Relaxed structures: Hf3Ti2Se8Te2

Sheets with different numbers of layers were taken from layered Hf3Ti2Se8Te2, stacked as in the bulk. Each sheet stands free in vacuum, and its atoms and in-plane lattice relaxed.

Hf3Ti2Se8Te2 (Cm), relaxed in rVV10:
{"group": "Cm", "cell": {"a": 14.432, "b": 3.742, "c": 14.4, "beta": 91.44}, "sites": [["Hf", "2a", 0.2924, 0.5, 0.4078], ["Hf", "2a", 0.3978, 0, 0.1968], ["Hf", "2a", 0.4965, 0.5, 0.9927], ["Se", "2a", 0.0308, 0, 0.1803], ["Se", "2a", 0.071, 0.5, 0.6155], ["Se", "2a", 0.1643, 0, 0.4233], ["Se", "2a", 0.2263, 0, 0.7806], ["Se", "2a", 0.2655, 0.5, 0.2193], ["Se", "2a", 0.3239, 0.5, 0.5923], ["Se", "2a", 0.3663, 0, 0.0105], ["Se", "2a", 0.4726, 0.5, 0.8083], ["Te", "2a", 0.1497, 0.5, 0.9816], ["Te", "2a", 0.4472, 0, 0.395], ["Ti", "2a", 0.0979, 0.5, 0.7891], ["Ti", "2a", 0.1978, 0, 0.6069]]}

A sheet of Hf3Ti2Se8Te2 (Cm), 1 layer, relaxed in r2SCAN+D3(BJ):
15
Lattice="3.7108 0 0 -1.8554 16.1095 0 0 0 16.4891" pbc="T T F"
Te 0 10.686 6.494
Te 1.855 1.254 6.563
Se 1.855 14.015 6.812
Se 0 4.323 6.936
Se 1.855 7.347 6.889
Hf 0 0.063 8.417
Ti 0 6.355 8.391
Hf 1.855 9.521 8.39
Hf 0 12.903 8.355
Ti 1.855 3.348 8.456
Se 0 2.255 9.882
Se 1.855 5.389 9.909
Se 0 8.48 9.918
Se 1.855 11.758 9.879
Se 0 15.07 9.933

A sheet of Hf3Ti2Se8Te2 (Cm), 1 layer, relaxed in rVV10:
15
Lattice="3.7384 0 0 -1.8692 16.2657 0 0 0 16.4891" pbc="T T F"
Te 1.869 1.269 6.531
Te 0 10.791 6.462
Se 1.869 7.423 6.849
Se 1.869 14.152 6.782
Se 0 4.359 6.898
Hf 0 0.069 8.425
Ti 0 6.406 8.374
Hf 1.869 9.603 8.399
Hf 0 13.031 8.36
Ti 1.869 3.391 8.466
Se 0 2.279 9.914
Se 1.869 5.446 9.934
Se 1.869 11.868 9.91
Se 0 8.555 9.951
Se 0 15.217 9.969

A sheet of Hf3Ti2Se8Te2 (Cm), 2 layers, relaxed in r2SCAN+D3(BJ):
30
Lattice="3.7078 0 0 -1.8539 16.095 0 0 0 22.8751" pbc="T T F"
Te 0 10.639 6.479
Te 1.854 1.25 6.567
Se 1.854 13.975 6.797
Se 1.854 7.283 6.925
Se 0 4.283 6.993
Hf 0 12.862 8.339
Hf 0 0.039 8.401
Ti 0 6.316 8.449
Hf 1.854 9.483 8.377
Ti 1.854 3.308 8.513
Se 0 2.193 9.924
Se 0 8.47 9.921
Se 1.854 11.721 9.869
Se 0 15.029 9.909
Se 1.854 5.342 9.963
Te 1.854 7.412 12.946
Te 1.854 13.998 12.954
Se 1.854 1.022 13.215
Se 0 4.095 13.207
Se 0 10.692 13.245
Ti 0 0.051 14.748
Ti 1.854 3.051 14.669
Hf 0 6.215 14.802
Hf 1.854 9.605 14.812
Hf 0 12.863 14.829
Se 0 2.093 16.191
Se 0 15.101 16.216
Se 1.854 5.127 16.291
Se 0 8.437 16.32
Se 1.854 11.783 16.368

A sheet of Hf3Ti2Se8Te2 (Cm), 2 layers, relaxed in rVV10:
30
Lattice="3.7397 0 0 -1.8699 16.2627 0 0 0 22.8751" pbc="T T F"
Te 0 10.754 6.435
Te 1.87 1.27 6.525
Se 1.87 14.12 6.758
Se 1.87 7.362 6.88
Se 0 4.324 6.952
Hf 0 12.998 8.335
Hf 0 0.044 8.394
Ti 0 6.375 8.43
Hf 1.87 9.576 8.371
Ti 1.87 3.352 8.517
Se 0 8.557 9.944
Se 1.87 11.841 9.895
Se 0 15.189 9.933
Se 0 2.215 9.951
Se 1.87 5.401 9.986
Te 1.87 7.489 12.931
Te 1.87 14.139 12.931
Se 1.87 1.029 13.175
Se 0 4.145 13.173
Se 0 10.803 13.225
Ti 1.87 3.069 14.654
Ti 0 0.057 14.756
Hf 0 6.268 14.826
Hf 1.87 9.71 14.83
Hf 0 13.002 14.847
Se 0 2.117 16.218
Se 1.87 5.169 16.335
Se 0 15.264 16.251
Se 0 8.522 16.363
Se 1.87 11.907 16.416
